Crystal record: HfMo5N6 (P-31m)

The starting structure is that of MoN (P6_3/mmc), with 1/6 of the Mo replaced by Hf in one ordered arrangement.

How was it computed?
PBE: plane-wave DFT (our DFT code), gave the structure
MACE-MPA-0: machine-learned potential, relaxed for itself

Computing times, on virtual CPUs of a shared Intel Xeon (Granite Rapids) server
Method | k-points | One run
PBE (our DFT code) | 8×8×6 | 64 s on 1 CPU
r2SCAN+SOC (our DFT code) | 8×8×6 | 7.1 min on 2 CPUs
MACE-MPA-0 | n/a | under 1 s on 1 CPU
One run is the wall time to compute the 12-atom cell from scratch, at fixed geometry with those k-points, plus any analysis of its bands, orbitals and charges, which differs between methods.

A machine-learned potential finds that this structure, once disturbed, distorts and gains at least 7 meV per atom. The density of states is a broadened average over interpolated bands, and can be 20% or more from the value at the Fermi level itself.

Where are the atoms?
The crystal is trigonal (P-31m). Its primitive cell in POSCAR format:
HfMo5N6
1.0
5.0108 0 0
-2.5054 4.3395 0
0 0 5.7238
N Mo Hf
6 5 1
Direct
0.336 0 0.2462
0.336 0.336 0.7538
0.664 0.664 0.2462
0.664 0 0.7538
0 0.336 0.2462
0 0.664 0.7538
0 0 0
0.3333 0.6667 0
0.3333 0.6667 0.5
0.6667 0.3333 0
0.6667 0.3333 0.5
0 0 0.5

What is known of its stability?
At 0 K, MACE-MPA-0 finds it unstable, with imaginary vibration in a supercell of 48 atoms (down to 49i cm⁻¹).

What does the calculation predict?
Property | PBE | MACE-MPA-0
Formation energy (eV/atom) | −0.546 | −0.522
Volume per atom (Å³) | 10.37 | 10.35
Bulk modulus (GPa) | n/a | 374
Density of states within 0.4 eV of E_F (states/eV per atom) | 0.48 | n/a

It has no band gap in PBE, and the states at the Fermi level are mainly Mo d. In VASP, PBE gives a formation energy of −0.591 eV/atom.